MgCd2HgTe4 (P3m1)

MgCd2HgTe4 was derived from MgCd2HgS4 (P3m1; itself made from CdS by substitution) by replacing S by Te.

Our DFT code relaxed the cell in r2SCAN, with our DFT code's soft PAW datasets, plane waves to 500 eV, Gaussian smearing of 0.02 eV. That geometry also served for the hybrid HSE06 (VASP).

Computing times, on virtual CPUs of a shared AMD EPYC server
Method | k-points | One run
r2SCAN (our DFT code) | 6×6×2 | 44 s on 1 CPU
r2SCAN+D3(BJ) (our DFT code) | 6×6×2 | 68 s on 1 CPU
r2SCAN-L (VASP) | 6×6×2 | not given
HSE06 (VASP) | 4×4×1 | not given
HISS+SOC (our DFT code) | 4×4×1 | 3.6 min on 4 CPUs
One run is the wall time to compute the 8-atom cell from scratch, at fixed geometry with those k-points, plus any analysis of its bands, orbitals and charges, which differs between methods. Semilocal runs correct the energies, forces and stresses of HISS+SOC (our DFT code) for a coarse k-mesh, and a single run's time leaves them out.

Spin-orbit coupling is left out of the properties listed below, though the crystal holds Hg and Te. For the thermal conductivity, force constants were fitted to randomly displaced supercells, with k-meshes of their own, for the phonons' Boltzmann equation with three-phonon, four-phonon and isotope scattering. The crystal is perfect, ordered and at its 0 K volume, and conduction and scattering by electrons are left out. With r2SCAN or PBEsol, half of about 90 measured crystals came within a fifth and nine in ten within a factor of 2, not counting the softest and most anharmonic, for which no value is given. A random alloy can conduct several times less than an ordered one, and tens of times less if its masses differ widely. A learned potential lacks long-range dipole forces, and is typically 10 to 25% from DFT.

Trigonal, P3m1 (No. 156), with a = 4.623 Å, c = 15.119 Å
Mg 1b (1/3, 2/3, 0.2490)
Te 1b (1/3, 2/3, 0.4348), 1a (0, 0, 0.1912), 1b (1/3, 2/3, 0.9395), 1a (0, 0, 0.6869)
Cd 1a (0, 0, 0.0029), 1a (0, 0, 0.4987)
Hg 1b (1/3, 2/3, 0.7510)

Property | Method and value
Band gap (eV) | r2SCAN gives 0.76, HSE06 gives 1.14
Formation energy (eV/atom) | r2SCAN gives −0.592
Volume per atom (Å³) | r2SCAN gives 34.99
Mean lattice thermal conductivity at 300 K (W/(m K)) | r2SCAN gives 2.12

In r2SCAN the gap is direct; the valence edge is mainly Te p; the conduction edge is mainly Hg s and Te s. PBEsol in our DFT code disagrees on the band gap, giving 0.38 eV. LDA in the program GPAW disagrees on the band gap, giving 0.43 eV.

At 0 K, r2SCAN finds no imaginary vibration at the zone centre.